Computed properties of HfPd6Cd (P4/mmm)

HfPd6Cd was modelled from HfPd6In (P4/mmm) by replacing In by Cd.

Our DFT code relaxed the cell in r2SCAN, with our DFT code's soft PAW datasets, plane waves to 500 eV, Gaussian smearing of 0.1 eV. A copy was also relaxed with the hybrid HSE06 (our DFT code), PBEsol (our DFT code) and the machine-learned potential PET-OMat-S.

Computing times, on virtual CPUs of a shared AMD EPYC server
Method | k-points | One run
r2SCAN (our DFT code) | 10×10×5 | 97 s on 1 CPU
PBEsol (our DFT code) | 10×10×5 | 42 s on 1 CPU
r2SCAN+SOC (our DFT code) | 10×10×5 | 2.8 min on 2 CPUs
rMS-RPBEl (VASP) | 10×10×5 | not given
HISS (our DFT code) | 8×8×4 | 2.1 min on 6 CPUs
HSE06 (our DFT code) | 8×8×4 | 2.1 min on 6 CPUs
PET-OMat-S | n/a | under 1 s on 1 CPU
One run is the wall time to compute the 8-atom cell from scratch, at fixed geometry with those k-points, plus any analysis of its bands, orbitals and charges, which differs between methods.

HSE06 tends to make a metal's bands too wide and its moments too large, so a GGA is often nearer to measurement. The density of states is a broadened average over interpolated bands, and can be 20% or more from the value at the Fermi level itself.

data_HfPd6Cd
_symmetry_space_group_name_H-M 'P4/mmm'
_symmetry_Int_Tables_number 123
_cell_length_a 3.974
_cell_length_b 3.974
_cell_length_c 8.042
_cell_angle_alpha 90
_cell_angle_beta 90
_cell_angle_gamma 90
loop_
_atom_site_label
_atom_site_fract_x
_atom_site_fract_y
_atom_site_fract_z
Pd1 0.5 0.5 0
Pd2 0.5 0.5 0.5
Pd3 0 0.5 0.2436
Cd1 0 0 0.5
Hf1 0 0 0

Formation energy (eV/atom): r2SCAN gives −0.622, HSE06 gives −0.757, PBEsol gives −0.602, PET-OMat-S gives −0.605
Volume per atom (Å³): r2SCAN gives 15.87, HSE06 gives 15.97, PBEsol gives 15.51, PET-OMat-S gives 16.28
Bulk modulus (GPa): PBEsol gives 180, PET-OMat-S gives 149
Density of states at E_F (states/eV per atom): r2SCAN gives 0.65, HSE06 gives 0.32, PBEsol gives 0.74
Shear modulus (GPa): PBEsol gives 64, PET-OMat-S gives 55
Debye temperature from elasticity (K): PBEsol gives 305, PET-OMat-S gives 285

It has no band gap in r2SCAN, and the states at the Fermi level are mainly Pd d. It has none in HISS or HSE06 either.

At 0 K, r2SCAN finds no imaginary vibration at the zone centre.